Computed properties of InAlTeS2 (Cm)

This crystal was derived from InAlS3 (Cmc21) by replacing 33.3% of the S by Te in an ordered pattern.

r2SCAN+D3(BJ): meta-GGA DFT (our DFT code), gave the structure
G0W0@PBE: many-body GW (VASP), at the r2SCAN+D3(BJ) geometry
rVV10: plane-wave DFT (our DFT code), relaxed for itself

Computing times, on virtual CPUs of a shared AMD EPYC server
Method | k-points | One run
r2SCAN+D3(BJ) (our DFT code) | 7×4×7 | 3 min on 1 CPU
rVV10 (our DFT code) | 7×4×7 | 2.2 min on 1 CPU
r2SCAN+D3(BJ)-ATM (our DFT code) | 7×4×7 | 98 s on 1 CPU
HSE06+D3(BJ) (VASP) | 4×3×4 | not given
G0W0@PBE (VASP) | 4×2×4 | not given
evGW0@r2SCAN (VASP) | 3×2×3 | not given
One run is the wall time to compute the 10-atom cell from scratch, at fixed geometry with those k-points, plus any analysis of its bands, orbitals and charges, which differs between methods.

The G0W0@PBE gap is rough, as its basis and k-mesh aren't fully converged. Spin-orbit coupling is left out of the properties listed below, though the crystal holds Te. The formation energy's elemental references include the S8 molecule.

The crystal is monoclinic (Cm). Its primitive cell in extended XYZ format, in Å:
10
Lattice="3.9161 0 0 0 -0.0193 6.3372 1.958 -10.2529 0.026" pbc="T T T"
Al 1.958 -2.18 3.613
Al 3.916 -7.715 0.261
Te 1.958 -9.151 1.201
Te 1.958 -4.557 4.737
S 3.916 -1.343 4.489
S 3.916 -5.804 1.526
S 1.958 -2.211 1.363
S 3.916 -7.982 4.399
In 1.958 -6.98 3.071
In 3.916 -3.415 0.206

At 0 K, rVV10 finds no imaginary vibration at the zone centre. Its r2SCAN+D3(BJ) energy of mixing from InAlS3 and InAlTe3 in the Cmc21 structure is +56 meV/atom.

Band gap (eV): r2SCAN+D3(BJ) gives 1.05, G0W0@PBE gives 1.42, rVV10 gives 0.31
Formation energy (eV/atom): r2SCAN+D3(BJ) gives −0.819, rVV10 gives −0.690
Volume per atom (Å³): r2SCAN+D3(BJ) gives 25.44, rVV10 gives 26.60
Bulk modulus (GPa): r2SCAN+D3(BJ) gives 34, rVV10 gives 34

In r2SCAN+D3(BJ) the gap is nearly direct; the valence edge is mainly Te p. The self-consistent evGW0@r2SCAN in the program VASP gives a band gap of 1.73 eV.